Computed properties of Ta3Nb2Si4C (Imm2)

This crystal was derived from Ta3Nb2C5 (Immm; itself made from TaC by substitution) by replacing 80% of the C by Si in an ordered pattern.

VASP relaxed the cell in PBEsol, with PBE PAW potentials (C, Si, Nb_sv, Ta_pv), a 520 eV cutoff, Gaussian smearing of 0.1 eV. That geometry also served for r2SCAN (VASP).

Computing times, on virtual CPUs of a shared server
Method | k-points | One run
PBEsol (VASP) | 9×9×9 | 3.1 min on 4 CPUs
r2SCAN (VASP) | 9×9×9 | 3.4 min on 8 CPUs
One run is the wall time to compute the 10-atom cell from scratch, at fixed geometry with those k-points, plus any analysis of its bands, orbitals and charges, which differs between methods.

The cell's proportions changed by 46% as it relaxed. A machine-learned potential finds that this structure, once disturbed, distorts and gains at least 244 meV per atom. The density of states is a broadened average over interpolated bands, and can be 20% or more from the value at the Fermi level itself. The formation energy's elemental references include diamond-cubic C.

Property | Method and value
Formation energy (eV/atom) | PBEsol gives −0.190
Volume per atom (Å³) | PBEsol gives 15.32
Density of states within 0.4 eV of E_F (states/eV per atom) | PBEsol gives 0.62, r2SCAN gives 0.57

It has no band gap in PBEsol, and the states at the Fermi level are mainly Ta d and Nb d. The machine-learned potential PET-MAD-S 1.6 has no result, as it relaxes the crystal to another structure.

The crystal is orthorhombic (Imm2). Its primitive cell in POSCAR format:
Ta3Nb2Si4C
1.0
-2.9062 0 0
0 4.9705 0
1.4531 -2.4853 -10.6084
Si C Nb Ta
4 1 2 3
Direct
0.8759 0.3759 0.7518
0.3113 0.8113 0.6225
0.0882 0.5882 0.1764
0.524 0.024 0.048
0.7003 0.2003 0.4005
0.1307 0.1307 0.2614
0.921 0.921 0.8421
0.479 0.479 0.9581
0.2696 0.2696 0.5392
0.7 0.7 0.4